Relaxed structures: CdSn2ZnTe4

In CdSn2ZnTe4, a fraction x of the Cd atoms was replaced by Be. Every composition used one cell of 16 atoms with 2 of these sites, and the atoms and the lattice relaxed.

CdSn2ZnTe4 (P-1), relaxed in PBEsol (VASP):
{"group": "P-1", "cell": {"a": 4.277, "b": 7.394, "c": 7.435, "alpha": 99.92, "beta": 90.03, "gamma": 106.65}, "sites": [["Cd", "1a", 0, 0, 0], ["Sn", "2i", 0.2547, 0.5103, 0.7508], ["Te", "2i", 0.1143, 0.2246, 0.3825], ["Te", "2i", 0.3819, 0.7646, 0.1401], ["Zn", "1f", 0.5, 0, 0.5]]}

BeSn2ZnTe4 (P-1), relaxed in PBEsol (VASP):
{"group": "P-1", "cell": {"a": 4.093, "b": 7.175, "c": 7.322, "alpha": 99.89, "beta": 106.1, "gamma": 90.1}, "sites": [["Be", "1a", 0, 0, 0], ["Sn", "2i", 0.2467, 0.7482, 0.4936], ["Te", "2i", 0.1086, 0.353, 0.2145], ["Te", "2i", 0.3946, 0.117, 0.7914], ["Zn", "1e", 0.5, 0.5, 0]]}
